Relaxed structures: RuO2

Films of RuO2 with (110) faces were cut to different thicknesses. Each has the bulk's composition, and bare surfaces. The in-plane lattice was held at the bulk's, and all atoms relaxed.

The (110) surface of RuO2 (P42/mnm), 6.3 Å film, relaxed in r2SCAN:
12
Lattice="3.107 0 0 0 6.3353 0 0 0 18.6077" pbc="T T F"
O 0 0 6.44
Ru 1.554 0 7.556
O 1.554 1.96 7.713
O 1.554 4.376 7.713
Ru 0 3.168 7.899
O 0 0 8.866
O 0 3.168 9.741
Ru 0 0 10.709
O 1.554 1.208 10.894
O 1.554 5.127 10.894
Ru 1.554 3.168 11.052
O 0 3.168 12.168

The (110) surface of RuO2 (P42/mnm), 6.3 Å film, relaxed in PBEsol:
12
Lattice="3.0918 0 0 0 6.3159 0 0 0 18.6077" pbc="T T F"
O 0 0 6.445
Ru 1.546 0 7.565
O 1.546 1.958 7.713
O 1.546 4.358 7.713
Ru 0 3.158 7.901
O 0 0 8.861
O 0 3.158 9.747
Ru 0 0 10.707
O 1.546 1.2 10.895
O 1.546 5.116 10.895
Ru 1.546 3.158 11.043
O 0 3.158 12.162

The (110) surface of RuO2 (P42/mnm), 9.5 Å film, relaxed in r2SCAN:
18
Lattice="3.107 0 0 0 6.3353 0 0 0 21.766" pbc="T T F"
O 0 0 6.551
Ru 1.554 0 7.629
O 1.554 1.96 7.676
O 1.554 4.375 7.676
Ru 0 3.168 7.807
O 0 0 8.95
O 0 3.168 9.668
Ru 0 0 10.883
O 1.554 1.225 10.883
Ru 1.554 3.168 10.883
O 1.554 5.11 10.883
O 0 3.168 12.098
O 0 0 12.816
Ru 0 3.168 13.959
Ru 1.554 0 14.137
O 1.554 1.96 14.09
O 1.554 4.375 14.09
O 0 0 15.215

The (110) surface of RuO2 (P42/mnm), 9.5 Å film, relaxed in PBEsol:
18
Lattice="3.0918 0 0 0 6.3159 0 0 0 21.766" pbc="T T F"
O 0 0 6.565
Ru 1.546 0 7.644
O 1.546 1.959 7.676
O 1.546 4.357 7.676
Ru 0 3.158 7.811
O 0 0 8.952
O 0 3.158 9.673
Ru 0 0 10.883
O 1.546 1.218 10.883
Ru 1.546 3.158 10.883
O 1.546 5.098 10.883
O 0 3.158 12.093
O 0 0 12.814
Ru 0 3.158 13.955
Ru 1.546 0 14.122
O 1.546 1.959 14.09
O 1.546 4.357 14.09
O 0 0 15.201

The (110) surface of RuO2 (P42/mnm), 12.6 Å film, relaxed in r2SCAN:
24
Lattice="3.107 0 0 0 6.3353 0 0 0 24.9242" pbc="T T F"
O 0 0 6.496
Ru 1.554 0 7.575
O 1.554 1.96 7.684
O 1.554 4.375 7.684
Ru 0 3.168 7.853
O 0 0 8.889
O 0 3.168 9.714
Ru 0 0 10.801
O 1.554 1.229 10.844
O 1.554 5.106 10.844
Ru 1.554 3.168 10.943
O 0 3.168 12.174
O 0 0 12.75
Ru 1.554 0 13.982
O 1.554 1.939 14.08
Ru 0 3.168 14.124
O 1.554 4.396 14.08
O 0 0 15.21
O 0 3.168 16.035
Ru 0 0 17.072
O 1.554 1.207 17.24
O 1.554 5.128 17.24
Ru 1.554 3.168 17.349
O 0 3.168 18.428

The (110) surface of RuO2 (P42/mnm), 12.6 Å film, relaxed in PBEsol:
24
Lattice="3.0918 0 0 0 6.3159 0 0 0 24.9242" pbc="T T F"
O 0 0 6.511
Ru 1.546 0 7.591
O 1.546 1.959 7.692
O 1.546 4.357 7.692
Ru 0 3.158 7.865
O 0 0 8.89
O 0 3.158 9.731
Ru 0 0 10.803
O 1.546 1.222 10.846
O 1.546 5.094 10.846
Ru 1.546 3.158 10.95
O 0 3.158 12.177
O 0 0 12.747
Ru 1.546 0 13.975
O 1.546 1.936 14.079
Ru 0 3.158 14.122
O 1.546 4.38 14.079
O 0 0 15.194
O 0 3.158 16.034
Ru 0 0 17.059
O 1.546 1.199 17.232
O 1.546 5.117 17.232
Ru 1.546 3.158 17.333
O 0 3.158 18.413

The (110) surface of RuO2 (P42/mnm), 15.8 Å film, relaxed in r2SCAN:
30
Lattice="3.107 0 0 0 6.3353 0 0 0 28.0825" pbc="T T F"
O 0 0 6.522
Ru 1.554 0 7.6
O 1.554 1.96 7.667
O 1.554 4.375 7.667
Ru 0 3.168 7.815
O 0 0 8.92
O 0 3.168 9.673
Ru 0 0 10.846
O 1.554 1.228 10.859
Ru 1.554 3.168 10.893
O 1.554 5.107 10.859
O 0 3.168 12.113
O 0 0 12.795
Ru 1.554 0 14.041
O 1.554 1.933 14.041
Ru 0 3.168 14.041
O 1.554 4.402 14.041
O 0 0 15.288
O 0 3.168 15.969
Ru 0 0 17.237
O 1.554 1.228 17.223
Ru 1.554 3.168 17.19
O 1.554 5.107 17.223
O 0 3.168 18.41
O 0 0 19.163
Ru 0 3.168 20.268
O 1.554 1.96 20.416
O 1.554 4.375 20.416
Ru 1.554 0 20.483
O 0 0 21.56

The (110) surface of RuO2 (P42/mnm), 15.8 Å film, relaxed in PBEsol:
30
Lattice="3.0918 0 0 0 6.3159 0 0 0 28.0825" pbc="T T F"
O 0 0 6.544
Ru 1.546 0 7.625
O 1.546 1.958 7.678
O 1.546 4.357 7.678
Ru 0 3.158 7.828
O 0 0 8.929
O 0 3.158 9.689
Ru 0 0 10.857
O 1.546 1.221 10.868
Ru 1.546 3.158 10.9
O 1.546 5.095 10.868
O 0 3.158 12.116
O 0 0 12.803
Ru 1.546 0 14.041
O 1.546 1.932 14.041
Ru 0 3.158 14.041
O 1.546 4.384 14.041
O 0 0 15.28
O 0 3.158 15.966
Ru 0 0 17.226
O 1.546 1.221 17.214
Ru 1.546 3.158 17.183
O 1.546 5.095 17.214
O 0 3.158 18.393
O 0 0 19.153
Ru 0 3.158 20.254
O 1.546 1.958 20.405
O 1.546 4.357 20.405
Ru 1.546 0 20.458
O 0 0 21.538
